Crystal record: BaSr2CrO5 (I4/mcm)

The starting structure is that of Ba3CrO5 (I4/mcm), with the Ba on one of its sites replaced by Sr.

Method
VASP relaxed the atoms and the lattice in PBE+U, with PBE PAW potentials (O, Cr_pv, Sr_sv, Ba_sv_GW), a 520 eV cutoff, Gaussian smearing of 0.05 eV, U = 3.7 eV on Cr d and 5×5×5 k-points along the computed cell's own vectors. r2SCAN was run once at that geometry, with no U, from the same starting spins. Its potential for Cr has the 3p shell in the core. The spins are collinear and spin–orbit coupling is left out, so no moment has an orbital part. An atom's moment is the part within a sphere round it, so the atoms' moments needn't add up to the cell's. In a test, such moments on V to Ni lay typically 0.2 to 0.4 μB from measured ordered moments. In a test, a search of spin orders like the one below ended with antiparallel spins for three in four known antiferromagnets, and with parallel ones for seven in eight ferromagnets.

Computing times, on virtual CPUs of a shared Intel Xeon server
Method | k-points | Work | Runs | Total CPU time
PBE+U (VASP) | 5×5×5 | 1 cell of 18 atoms, relaxed | 3 | 85 min
r2SCAN (VASP) | 5×5×5 | 1 cell of 18 atoms, fixed geometry | 1 | 76 min
A total includes any relaxation, mostly from another method's geometry, and further runs for band edges, spin states, other properties or references, whose cells and meshes can differ.

The PBE+U formation energy is against the pure elements, each relaxed by the same method but with no U on Cr. It includes the fitted corrections of Wang et al. (2021) that the Materials Project uses: −0.687 eV for each O and −1.999 eV for each Cr. In a test on known compounds, such values lay typically 0.05 eV per atom from measured enthalpies, and over 0.18 in one case of ten. It doesn't show whether the crystal is stable against other compounds.

Structure
The crystal is tetragonal, I4/mcm (No. 140), with a = 7.084 Å, c = 11.490 Å. These and the sites are of the conventional cell, and the computed one has 18 atoms.

Element | Site | Position | Spin moment in PBE+U (μB) | Spin moment in r2SCAN (μB)
O | 4c | 0, 0, 0 | 0.00 | 0.01
O | 16l | 0.3621, 0.1379, 0.1506 | 0.00 | 0.02
Cr | 4b | 0, 1/2, 1/4 | 1.93 | 1.80
Sr | 8h | 0.1829, 0.3171, 0 | 0.00 | 0.00
Ba | 4a | 0, 0, 1/4 | 0.00 | 0.00

Results
Net spin moment of the 18-atom cell: PBE+U gives 4.00 μB, r2SCAN gives 3.99 μB
Formation energy: PBE+U gives −2.836 eV/atom
Volume: PBE+U gives 16.02 Å³ per atom

In PBE+U the state given has parallel spins, and a gap at the computed k-points. Its spins started with sizes of 4 μB on Cr. The crystal was first relaxed from a start with parallel spins, and one other pattern of signs was then tried at that geometry. The first state is the one given. The other had antiparallel spins that cancel, and lay within 1 meV per atom of Cr of it, above or below. So small a difference leaves the true order open. The relaxation kept the symmetry of the atoms and their starting spins. Any distortions of under 0.02 Å were then averaged out.